Relaxed structures: S

Hydrostatic pressure was applied to S. The atoms and the lattice relaxed at each pressure.

S (R-3), relaxed in rVV10 (Quantum ESPRESSO):
{"group": "R-3", "cell": {"a": 10.693, "c": 4.2}, "sites": [["S", "18f", 0.0423, 0.8473, 0.1082]]}

S (R-3), relaxed in vdW-DF3-opt1 (Quantum ESPRESSO):
{"group": "R-3", "cell": {"a": 10.475, "c": 4.098}, "sites": [["S", "18f", 0.0426, 0.8454, 0.1113]]}

S (R-3), at 0.5 GPa, relaxed in HSE06+D3 (VASP):
{"group": "R-3", "cell": {"a": 10.76, "c": 4.367}, "sites": [["S", "18f", 0.0434, 0.8545, 0.1007]]}

S (R-3), at 0.5 GPa, relaxed in rVV10 (Quantum ESPRESSO):
{"group": "R-3", "cell": {"a": 10.636, "c": 4.13}, "sites": [["S", "18f", 0.0423, 0.8465, 0.1101]]}

S (R-3), at 0.5 GPa, relaxed in r2SCAN+D3(BJ) (our DFT code):
{"group": "R-3", "cell": {"a": 10.65, "c": 4.111}, "sites": [["S", "18f", 0.0426, 0.85, 0.1077]]}

S (R-3), at 0.5 GPa, relaxed in LDA (VASP):
{"group": "R-3", "cell": {"a": 10.2, "c": 3.961}, "sites": [["S", "18f", 0.0437, 0.8431, 0.1142]]}

S (R-3), at 0.5 GPa, relaxed in vdW-DF3-opt1 (Quantum ESPRESSO):
{"group": "R-3", "cell": {"a": 10.419, "c": 4.029}, "sites": [["S", "18f", 0.0427, 0.8446, 0.1134]]}

S (R-3), at 1 GPa, relaxed in HSE06+D3 (VASP):
{"group": "R-3", "cell": {"a": 10.653, "c": 4.25}, "sites": [["S", "18f", 0.0437, 0.8531, 0.1035]]}

S (R-3), at 1 GPa, relaxed in rVV10 (Quantum ESPRESSO):
{"group": "R-3", "cell": {"a": 10.585, "c": 4.075}, "sites": [["S", "18f", 0.0424, 0.8458, 0.1118]]}

S (R-3), at 1 GPa, relaxed in r2SCAN+D3(BJ) (our DFT code):
{"group": "R-3", "cell": {"a": 10.582, "c": 4.047}, "sites": [["S", "18f", 0.0427, 0.849, 0.1095]]}

S (R-3), at 1 GPa, relaxed in LDA (VASP):
{"group": "R-3", "cell": {"a": 10.165, "c": 3.907}, "sites": [["S", "18f", 0.0436, 0.8426, 0.116]]}

S (R-3), at 1 GPa, relaxed in vdW-DF3-opt1 (Quantum ESPRESSO):
{"group": "R-3", "cell": {"a": 10.369, "c": 3.975}, "sites": [["S", "18f", 0.0427, 0.8439, 0.1152]]}

S (R-3), at 2 GPa, relaxed in rVV10 (Quantum ESPRESSO):
{"group": "R-3", "cell": {"a": 10.5, "c": 3.987}, "sites": [["S", "18f", 0.0424, 0.8447, 0.1145]]}

S (R-3), at 2 GPa, relaxed in LDA (VASP):
{"group": "R-3", "cell": {"a": 10.097, "c": 3.825}, "sites": [["S", "18f", 0.0435, 0.8416, 0.119]]}

S (R-3), at 2 GPa, relaxed in vdW-DF3-opt1 (Quantum ESPRESSO):
{"group": "R-3", "cell": {"a": 10.285, "c": 3.89}, "sites": [["S", "18f", 0.0427, 0.8426, 0.1182]]}
